Relaxed structures: Li4CuCoO4

One point defect at a time was put into Li4CuCoO4: Cu-on-Co antisite; Co-on-Cu antisite. The perfect cell has 40 atoms. Its lattice was held, and the atoms relaxed.

A neutral Cu-on-Co antisite in Li4CuCoO4 (P2/m), 40-atom cell, spin-polarized, relaxed in PBE (VASP):
{"group": "C2/m", "cell": {"a": 10.57, "b": 11.247, "c": 7.315, "beta": 118.48}, "sites": [["Co", "2d", 0, 0.5, 0.5], ["Co", "4h", 0, 0.2514, 0.5], ["Cu", "2c", 0, 0, 0.5], ["Cu", "8j", 0.2488, 0.1249, 0.9972], ["Li", "4i", 0.0078, 0.5, 0.1683], ["Li", "4i", 0.0125, 0, 0.1721], ["Li", "8j", 0.0097, 0.2494, 0.1691], ["Li", "8j", 0.2338, 0.3729, 0.325], ["Li", "8j", 0.2341, 0.1261, 0.319], ["O", "4i", 0.1652, 0, 0.0982], ["O", "4i", 0.169, 0.5, 0.1088], ["O", "8j", 0.0747, 0.3755, 0.4066], ["O", "8j", 0.0807, 0.1317, 0.4039], ["O", "8j", 0.1663, 0.2505, 0.1008]]}

A neutral Co-on-Cu antisite in Li4CuCoO4 (P2/m), 40-atom cell, spin-polarized, relaxed in PBE (VASP):
{"group": "C2/m", "cell": {"a": 10.57, "b": 11.247, "c": 7.315, "beta": 118.48}, "sites": [["Co", "2a", 0, 0, 0], ["Co", "8j", 0.2489, 0.375, 0.4971], ["Cu", "2b", 0, 0.5, 0], ["Cu", "4g", 0, 0.2518, 0], ["Li", "4i", 0.0104, 0, 0.6754], ["Li", "4i", 0.0177, 0.5, 0.6804], ["Li", "8j", 0.0153, 0.2508, 0.6793], ["Li", "8j", 0.2386, 0.1233, 0.8311], ["Li", "8j", 0.2423, 0.3767, 0.8266], ["O", "4i", 0.1704, 0.5, 0.5853], ["O", "4i", 0.1742, 0, 0.5952], ["O", "8j", 0.0793, 0.1193, 0.9013], ["O", "8j", 0.0878, 0.375, 0.8999], ["O", "8j", 0.1729, 0.2501, 0.5925]]}
